Relaxed structures: NbWTi2O8

A uniaxial stress strained NbWTi2O8 along [010]. Positive strain is tensile. Indices refer to the conventional cell of the ordered crystal (Imm2). On the tetragonal axes of the simpler crystal in which Nb and W aren't told apart, [010] is of the type <100>. The atoms and the rest of the lattice relaxed, so that the only stress is the imposed one.

NbWTi2O8 (Imm2), -1% uniaxial strain along [010], relaxed in PBE (VASP):
{"group": "Imm2", "cell": {"a": 6.718, "b": 6.718, "c": 5.963}, "sites": [["Nb", "2b", 0, 0.5, 0.247], ["O", "4c", 0.2009, 0.5, 0.9983], ["O", "4c", 0.2029, 0.5, 0.5017], ["O", "4d", 0, 0.1985, 0.2447], ["O", "4d", 0, 0.2005, 0.754], ["Ti", "2a", 0, 0, 0.5049], ["Ti", "2b", 0, 0.5, 0.7535], ["W", "2a", 0, 0, 0.9971]]}

NbWTi2O8 (Imm2), +1% uniaxial strain along [010], relaxed in PBE (VASP):
{"group": "Imm2", "cell": {"a": 6.731, "b": 6.854, "c": 5.906}, "sites": [["Nb", "2b", 0, 0.5, 0.2467], ["O", "4c", 0.2016, 0.5, 0.9979], ["O", "4c", 0.2037, 0.5, 0.5025], ["O", "4d", 0, 0.2004, 0.7549], ["O", "4d", 0, 0.2004, 0.2437], ["Ti", "2a", 0, 0, 0.5045], ["Ti", "2b", 0, 0.5, 0.7535], ["W", "2a", 0, 0, 0.9976]]}

NbWTi2O8 (Imm2), +2% uniaxial strain along [010], relaxed in PBE (VASP):
{"group": "Imm2", "cell": {"a": 6.738, "b": 6.922, "c": 5.88}, "sites": [["Nb", "2b", 0, 0.5, 0.2464], ["O", "4c", 0.202, 0.5, 0.9976], ["O", "4c", 0.204, 0.5, 0.5028], ["O", "4d", 0, 0.2001, 0.7552], ["O", "4d", 0, 0.2012, 0.2432], ["Ti", "2a", 0, 0, 0.5043], ["Ti", "2b", 0, 0.5, 0.7536], ["W", "2a", 0, 0, 0.9978]]}

NbWTi2O8 (Imm2), +2% uniaxial strain along [010], other dimensions held, relaxed in PBE (VASP):
{"group": "Imm2", "cell": {"a": 6.725, "b": 6.922, "c": 5.934}, "sites": [["Nb", "2b", 0, 0.5, 0.2465], ["O", "4c", 0.2011, 0.5, 0.9977], ["O", "4c", 0.2028, 0.5, 0.5025], ["O", "4d", 0, 0.199, 0.7556], ["O", "4d", 0, 0.2003, 0.2426], ["Ti", "2a", 0, 0, 0.5047], ["Ti", "2b", 0, 0.5, 0.7538], ["W", "2a", 0, 0, 0.9981]]}
